Relaxed structures: PtNi3Si4

Biaxial strain was applied to PtNi3Si4 in the (001) plane. Positive strain is tensile. Indices refer to the conventional cell of the ordered crystal (Pm). The atoms and the rest of the lattice relaxed, so that the only stress is the imposed one.

PtNi3Si4 (Pm), +0.5% biaxial strain in the (001) plane, relaxed in PBEsol (GPAW):
{"group": "Pm", "cell": {"a": 5.256, "b": 3.425, "c": 5.657, "beta": 90.23}, "sites": [["Ni", "1a", 0.005, 0, 0.1945], ["Ni", "1a", 0.512, 0, 0.311], ["Ni", "1b", 0.4945, 0.5, 0.6844], ["Pt", "1b", 0.9947, 0.5, 0.814], ["Si", "1a", 0.1895, 0, 0.5699], ["Si", "1a", 0.6642, 0, 0.9231], ["Si", "1b", 0.3271, 0.5, 0.0994], ["Si", "1b", 0.813, 0.5, 0.4037]]}

PtNi3Si4 (Pm), +1% biaxial strain in the (001) plane, relaxed in PBEsol (GPAW):
{"group": "Pm", "cell": {"a": 5.282, "b": 3.442, "c": 5.629, "beta": 90.23}, "sites": [["Ni", "1a", 0.0045, 0, 0.1946], ["Ni", "1a", 0.5118, 0, 0.3112], ["Ni", "1b", 0.4946, 0.5, 0.6841], ["Pt", "1b", 0.9948, 0.5, 0.8144], ["Si", "1a", 0.1895, 0, 0.5709], ["Si", "1a", 0.6646, 0, 0.9219], ["Si", "1b", 0.3276, 0.5, 0.1], ["Si", "1b", 0.8127, 0.5, 0.4028]]}

PtNi3Si4 (Pm), +1.5% biaxial strain in the (001) plane, relaxed in PBEsol (GPAW):
{"group": "Pm", "cell": {"a": 5.309, "b": 3.459, "c": 5.601, "beta": 90.23}, "sites": [["Ni", "1a", 0.0041, 0, 0.1948], ["Ni", "1a", 0.5116, 0, 0.3114], ["Ni", "1b", 0.4946, 0.5, 0.6839], ["Pt", "1b", 0.9949, 0.5, 0.8148], ["Si", "1a", 0.1895, 0, 0.572], ["Si", "1a", 0.6649, 0, 0.9207], ["Si", "1b", 0.328, 0.5, 0.1006], ["Si", "1b", 0.8125, 0.5, 0.4019]]}

PtNi3Si4 (Pm), +1.5% biaxial strain in the (001) plane, other dimensions held, relaxed in PBEsol (GPAW):
{"group": "Pm", "cell": {"a": 5.309, "b": 3.459, "c": 5.685, "beta": 90.24}, "sites": [["Ni", "1a", 0.0036, 0, 0.1957], ["Ni", "1a", 0.5105, 0, 0.3098], ["Ni", "1b", 0.4955, 0.5, 0.6852], ["Pt", "1b", 0.9958, 0.5, 0.8134], ["Si", "1a", 0.1901, 0, 0.5707], ["Si", "1a", 0.6663, 0, 0.9227], ["Si", "1b", 0.3265, 0.5, 0.0987], ["Si", "1b", 0.8117, 0.5, 0.4039]]}
